Relaxed structures: Mg2SnZnO4

In Mg2SnZnO4 at 16 GPa, every Mg atom was replaced by Ca, Cu or Cd. Each began in the structure of Mg2SnZnO4, and the atoms and the lattice relaxed at 16 GPa within its symmetry.

Mg2SnZnO4 (P2/m), at 16 GPa, relaxed in r2SCAN (VASP):
{"group": "P2/m", "cell": {"a": 5.268, "b": 2.98, "c": 5.584, "beta": 110.11}, "sites": [["Mg", "1a", 0, 0, 0], ["Mg", "1e", 0.5, 0.5, 0], ["O", "2m", 0.2635, 0, 0.811], ["O", "2n", 0.2744, 0.5, 0.2423], ["Sn", "1f", 0, 0.5, 0.5], ["Zn", "1g", 0.5, 0, 0.5]]}

Ca2SnZnO4 (P2/m), at 16 GPa, relaxed in r2SCAN (VASP):
{"group": "P2/m", "cell": {"a": 5.462, "b": 3.284, "c": 5.778, "beta": 109.18}, "sites": [["Ca", "1a", 0, 0, 0], ["Ca", "1f", 0, 0.5, 0.5], ["O", "2m", 0.2559, 0, 0.7162], ["O", "2n", 0.2519, 0.5, 0.2639], ["Sn", "1e", 0.5, 0.5, 0], ["Zn", "1g", 0.5, 0, 0.5]]}

Ca2SnZnO4 (P2/m), at 16 GPa, relaxed in PBEsol (VASP):
{"group": "P2/m", "cell": {"a": 5.437, "b": 3.264, "c": 5.746, "beta": 109.22}, "sites": [["Ca", "1a", 0, 0, 0], ["Ca", "1f", 0, 0.5, 0.5], ["O", "2m", 0.253, 0, 0.7172], ["O", "2n", 0.2511, 0.5, 0.2638], ["Sn", "1e", 0.5, 0.5, 0], ["Zn", "1g", 0.5, 0, 0.5]]}

Cu2SnZnO4 (P2/m), at 16 GPa, relaxed in r2SCAN (VASP):
{"group": "P2/m", "cell": {"a": 5.17, "b": 3.05, "c": 6.04, "beta": 108.31}, "sites": [["Cu", "1a", 0, 0, 0], ["Cu", "1e", 0.5, 0.5, 0], ["O", "2m", 0.0936, 0, 0.3132], ["O", "2n", 0.3979, 0.5, 0.6839], ["Sn", "1f", 0, 0.5, 0.5], ["Zn", "1g", 0.5, 0, 0.5]]}

Cu2SnZnO4 (P2/m), at 16 GPa, relaxed in PBEsol (VASP):
{"group": "P2/m", "cell": {"a": 5.148, "b": 3.046, "c": 6.039, "beta": 108.62}, "sites": [["Cu", "1a", 0, 0, 0], ["Cu", "1e", 0.5, 0.5, 0], ["O", "2m", 0.0932, 0, 0.3118], ["O", "2n", 0.4016, 0.5, 0.6852], ["Sn", "1f", 0, 0.5, 0.5], ["Zn", "1g", 0.5, 0, 0.5]]}

Cd2SnZnO4 (P2/m), at 16 GPa, relaxed in r2SCAN (VASP):
{"group": "P2/m", "cell": {"a": 5.524, "b": 3.245, "c": 5.699, "beta": 109.59}, "sites": [["Cd", "1a", 0, 0, 0], ["Cd", "1f", 0, 0.5, 0.5], ["O", "2m", 0.2721, 0, 0.7112], ["O", "2n", 0.2523, 0.5, 0.2595], ["Sn", "1e", 0.5, 0.5, 0], ["Zn", "1g", 0.5, 0, 0.5]]}

Cd2SnZnO4 (P2/m), at 16 GPa, relaxed in PBEsol (VASP):
{"group": "P2/m", "cell": {"a": 5.515, "b": 3.23, "c": 5.655, "beta": 109.59}, "sites": [["Cd", "1a", 0, 0, 0], ["Cd", "1f", 0, 0.5, 0.5], ["O", "2m", 0.2715, 0, 0.7134], ["O", "2n", 0.255, 0.5, 0.2614], ["Sn", "1e", 0.5, 0.5, 0], ["Zn", "1g", 0.5, 0, 0.5]]}
